CdZn6Se7 (R3m)

This crystal was built from CdZn6O7 (R3m; itself made from ZnO by substitution) by replacing O by Se.

We optimised the atoms and lattice with plane-wave r2SCAN in our DFT code, keeping the symmetry. We then ran the hybrid HSE06 (our DFT code) on the result.

Computing times, on virtual CPUs of a shared AMD EPYC server
Method | k-points | One run
r2SCAN (our DFT code) | 7×7×7 | 4.6 min on 4 CPUs
r2SCAN+D4 (our DFT code) | 7×7×7 | 91 s on 2 CPUs
HSE06 (our DFT code) | 4×4×4 | 68 s on 6 CPUs
One run is the wall time to compute the 14-atom cell from scratch, at fixed geometry with those k-points, plus any analysis of its bands, orbitals and charges, which differs between methods.

For the thermal conductivity, force constants were fitted to randomly displaced supercells, with k-meshes of their own, for the phonons' Boltzmann equation with three-phonon, four-phonon and isotope scattering. The crystal is perfect, ordered and at its 0 K volume, and conduction and scattering by electrons are left out. With r2SCAN or PBEsol, half of about 90 measured crystals came within a fifth and nine in ten within a factor of 2, not counting the softest and most anharmonic, for which no value is given. Where no program gave Born charges under r2SCAN, PBEsol's were used, which in eleven tests changed a value by up to 4%. A random alloy can conduct several times less than an ordered one, and tens of times less if its masses differ widely. A learned potential lacks long-range dipole forces, and is typically 10 to 25% from DFT.

Trigonal, R3m (No. 160, hexagonal axes), with a = 4.045 Å, c = 69.782 Å
Se 3a (0, 0, 0.6756), 3a (0, 0, 0.3962), 3a (0, 0, 0.1093), 3a (0, 0, 0.8225), 3a (0, 0, 0.5358), 3a (0, 0, 0.2490), 3a (0, 0, 0.9623)
Zn 3a (0, 0, 0.9974), 3a (0, 0, 0.4312), 3a (0, 0, 0.1444), 3a (0, 0, 0.8577), 3a (0, 0, 0.5709), 3a (0, 0, 0.2842)
Cd 3a (0, 0, 0.7134)

At 0 K, r2SCAN finds no imaginary vibration at the zone centre.

Property | r2SCAN | HSE06
Band gap (eV) | 1.43 | 1.95
Formation energy (eV/atom) | −0.822 | n/a
Volume per atom (Å³) | 23.54 | n/a
Mean lattice thermal conductivity at 300 K (W/(m K)) | 7.9 | n/a

In r2SCAN the gap is direct; the valence edge is mainly Se p; the conduction edge is mainly Zn s and Se s. PBEsol in our DFT code disagrees on the band gap, giving 0.84 eV. Local-orbital WC in the program SIESTA disagrees on the band gap, giving 0.90 eV.